Relaxed structures: CrB2

In CrB2, one Cr atom in 8 was replaced by Be, Sc or Zr. All runs used one cell of 24 atoms, in which the atoms and the lattice relaxed.

Be substituting for Cr in CrB2 (P6/mmm), 1 in 8, spin-polarized, relaxed in r2SCAN (doubtful: the result may have an error that comes from the set-up or the analysis):
24
Lattice="0.0006 0.0003 6.0967 5.935 0.0157 0.0006 -2.9539 5.1196 0" pbc="T T T"
B 4.444 0.845 1.503
B 1.475 0.851 1.538
B -0.015 1.688 1.513
B 2.962 1.71 1.527
B -0.01 3.407 1.521
B 2.955 3.425 1.499
B -1.502 4.261 1.507
B 1.477 4.265 1.5
Cr 1.461 2.558 3.045
Cr 4.423 2.556 3.044
Cr -0.011 5.104 3.046
Cr 2.954 5.116 3.046
B 4.444 0.845 4.587
B 1.475 0.851 4.554
B -0.016 1.688 4.577
B 2.962 1.71 4.564
B -0.011 3.407 4.57
B 2.954 3.425 4.591
B -1.502 4.261 4.584
B 1.477 4.265 4.591
Be 0.377 0.247 6.096
Cr 1.478 2.556 6.094
Cr 4.444 2.561 6.095
Cr -0.001 5.123 6.094

Be substituting for Cr in CrB2 (P6/mmm), 1 in 8, spin-polarized, relaxed in PBEsol (doubtful):
24
Lattice="-0.0004 0 5.8117 5.9269 0.0147 -0.0004 -2.9507 5.1171 0.0002" pbc="T T T"
Cr -0.006 5.121 0.004
B 4.447 0.845 1.41
B -0.012 1.683 1.45
B 2.955 3.428 1.407
B -1.503 4.264 1.441
B 1.482 4.266 1.396
B 1.467 0.847 1.482
B 2.959 1.709 1.462
B -0.01 3.405 1.459
Cr 1.475 2.578 2.903
Cr 4.42 2.556 2.91
Cr 0.016 5.102 2.894
Cr 2.896 5.076 2.903
B 1.468 0.847 4.323
B 2.958 1.707 4.343
B -0.01 3.406 4.346
B 4.445 0.843 4.395
B -0.011 1.683 4.356
B 2.954 3.429 4.399
B -1.502 4.266 4.365
B 1.48 4.266 4.409
Be 0.33 0.233 5.808
Cr 1.477 2.552 5.809
Cr 4.442 2.564 5.802

Be substituting for Cr in CrB2 (P6/mmm), 1 in 8, spin-polarized, relaxed in r2SCAN+rVV10 (doubtful: the result may have an error that comes from the set-up or the analysis):
24
Lattice="0 -0.0001 6.0797 5.9296 0.0147 0 -2.9521 5.1152 0" pbc="T T T"
B 4.44 0.844 1.496
B 1.473 0.85 1.532
B -0.016 1.686 1.506
B 2.959 1.708 1.522
B -0.011 3.404 1.517
B 2.951 3.422 1.496
B -1.501 4.258 1.505
B 1.476 4.262 1.495
Cr 1.459 2.555 3.037
Cr 4.42 2.552 3.037
Cr -0.01 5.1 3.037
Cr 2.95 5.113 3.036
B 1.473 0.85 4.541
B 4.44 0.844 4.577
B -0.016 1.686 4.567
B 2.959 1.708 4.551
B -0.011 3.404 4.556
B 2.951 3.423 4.577
B -1.501 4.258 4.568
B 1.476 4.262 4.579
Be 0.371 0.23 6.076
Cr 1.476 2.553 6.077
Cr 4.437 2.562 6.076
Cr -0.004 5.117 6.077

Sc substituting for Cr in CrB2 (P6/mmm), 1 in 8, spin-polarized, relaxed in r2SCAN:
{"group": "P6/mmm", "cell": {"a": 5.983, "c": 6.237}, "sites": [["B", "4h", "1/3", "2/3", 0.2547], ["B", "12o", 0.1684, 0.3369, 0.2571], ["Cr", "1b", 0, 0, 0.5], ["Cr", "3f", 0, 0.5, 0], ["Cr", "3g", 0, 0.5, 0.5], ["Sc", "1a", 0, 0, 0]]}

Sc substituting for Cr in CrB2 (P6/mmm), 1 in 8, spin-polarized, relaxed in PBEsol (doubtful):
{"group": "P6/mmm", "cell": {"a": 5.92, "c": 6.078}, "sites": [["B", "4h", "1/3", "2/3", 0.2534], ["B", "12o", 0.1684, 0.3367, 0.2561], ["Cr", "1b", 0, 0, 0.5], ["Cr", "3f", 0, 0.5, 0], ["Cr", "3g", 0, 0.5, 0.5], ["Sc", "1a", 0, 0, 0]]}

Sc substituting for Cr in CrB2 (P6/mmm), 1 in 8, spin-polarized, relaxed in r2SCAN+rVV10:
{"group": "P6/mmm", "cell": {"a": 5.977, "c": 6.218}, "sites": [["B", "4h", "1/3", "2/3", 0.2546], ["B", "12o", 0.1684, 0.3369, 0.2571], ["Cr", "1b", 0, 0, 0.5], ["Cr", "3f", 0, 0.5, 0], ["Cr", "3g", 0, 0.5, 0.5], ["Sc", "1a", 0, 0, 0]]}

Sc substituting for Cr in CrB2 (P6/mmm), 1 in 8, spin-polarized, relaxed in HSE06:
{"group": "P6/mmm", "cell": {"a": 5.99, "c": 6.296}, "sites": [["B", "4h", "1/3", "2/3", 0.2546], ["B", "12o", 0.1683, 0.3365, 0.257], ["Cr", "1b", 0, 0, 0.5], ["Cr", "3f", 0, 0.5, 0], ["Cr", "3g", 0, 0.5, 0.5], ["Sc", "1a", 0, 0, 0]]}

Sc substituting for Cr in CrB2 (P6/mmm), 1 in 8, spin-polarized, relaxed in HISS:
{"group": "P6/mmm", "cell": {"a": 5.969, "c": 6.326}, "sites": [["B", "4h", "1/3", "2/3", 0.2547], ["B", "12o", 0.1682, 0.3364, 0.2569], ["Cr", "1b", 0, 0, 0.5], ["Cr", "3f", 0, 0.5, 0], ["Cr", "3g", 0, 0.5, 0.5], ["Sc", "1a", 0, 0, 0]]}

Zr substituting for Cr in CrB2 (P6/mmm), 1 in 8, spin-polarized, relaxed in r2SCAN:
{"group": "P6/mmm", "cell": {"a": 6.008, "c": 6.295}, "sites": [["B", "4h", "1/3", "2/3", 0.2558], ["B", "12o", 0.1691, 0.3383, 0.2602], ["Cr", "1b", 0, 0, 0.5], ["Cr", "3f", 0, 0.5, 0], ["Cr", "3g", 0, 0.5, 0.5], ["Zr", "1a", 0, 0, 0]]}

Zr substituting for Cr in CrB2 (P6/mmm), 1 in 8, spin-polarized, relaxed in PBEsol (doubtful):
{"group": "P6/mmm", "cell": {"a": 5.945, "c": 6.128}, "sites": [["B", "4h", "1/3", "2/3", 0.2541], ["B", "12o", 0.1693, 0.3386, 0.2595], ["Cr", "1b", 0, 0, 0.5], ["Cr", "3f", 0, 0.5, 0], ["Cr", "3g", 0, 0.5, 0.5], ["Zr", "1a", 0, 0, 0]]}

Zr substituting for Cr in CrB2 (P6/mmm), 1 in 8, spin-polarized, relaxed in r2SCAN+rVV10:
{"group": "P6/mmm", "cell": {"a": 6.003, "c": 6.277}, "sites": [["B", "4h", "1/3", "2/3", 0.2557], ["B", "12o", 0.1692, 0.3383, 0.2602], ["Cr", "1b", 0, 0, 0.5], ["Cr", "3f", 0, 0.5, 0], ["Cr", "3g", 0, 0.5, 0.5], ["Zr", "1a", 0, 0, 0]]}

Zr substituting for Cr in CrB2 (P6/mmm), 1 in 8, spin-polarized, relaxed in HSE06:
{"group": "P6/mmm", "cell": {"a": 6.01, "c": 6.338}, "sites": [["B", "4h", "1/3", "2/3", 0.2554], ["B", "12o", 0.169, 0.3379, 0.2593], ["Cr", "1b", 0, 0, 0.5], ["Cr", "3f", 0, 0.5, 0], ["Cr", "3g", 0, 0.5, 0.5], ["Zr", "1a", 0, 0, 0]]}

Zr substituting for Cr in CrB2 (P6/mmm), 1 in 8, spin-polarized, relaxed in HISS:
{"group": "P6/mmm", "cell": {"a": 5.996, "c": 6.384}, "sites": [["B", "4h", "1/3", "2/3", 0.2569], ["B", "12o", 0.1688, 0.3376, 0.2592], ["Cr", "1b", 0, 0, 0.5], ["Cr", "3f", 0, 0.5, 0], ["Cr", "3g", 0, 0.5, 0.5], ["Zr", "1a", 0, 0, 0]]}
